Relaxed structures: In2GaAlO6

In In2GaAlO6, every O atom was replaced by S or Se. Each began in the structure of In2GaAlO6, and the atoms and the lattice relaxed within its symmetry.

In2GaAlS6 (Cm), relaxed in PBEsol (Quantum ESPRESSO):
{"group": "Cm", "cell": {"a": 15.62, "b": 3.761, "c": 7.219, "beta": 100.89}, "sites": [["Al", "2a", 0.4086, 0.5, 0.1971], ["Ga", "2a", 0.34, 0, 0.6996], ["In", "2a", 0.0778, 0, 0.832], ["In", "2a", 0.1627, 0.5, 0.3379], ["S", "2a", 0.1788, 0, 0.5894], ["S", "2a", 0.1874, 0, 0.1148], ["S", "2a", 0.324, 0.5, 0.9003], ["S", "2a", 0.3364, 0.5, 0.4448], ["S", "2a", 0.4918, 0, 0.6856], ["S", "2a", 0.4924, 0, 0.1984]]}

In2GaAlSe6 (Cm), relaxed in PBEsol (Quantum ESPRESSO):
{"group": "Cm", "cell": {"a": 16.37, "b": 3.95, "c": 7.619, "beta": 101.23}, "sites": [["Al", "2a", 0.4091, 0.5, 0.1981], ["Ga", "2a", 0.3403, 0, 0.7073], ["In", "2a", 0.078, 0, 0.8343], ["In", "2a", 0.1635, 0.5, 0.3384], ["Se", "2a", 0.1778, 0, 0.5886], ["Se", "2a", 0.1906, 0, 0.1162], ["Se", "2a", 0.3172, 0.5, 0.9034], ["Se", "2a", 0.3376, 0.5, 0.4478], ["Se", "2a", 0.4915, 0, 0.6793], ["Se", "2a", 0.4945, 0, 0.1865]]}
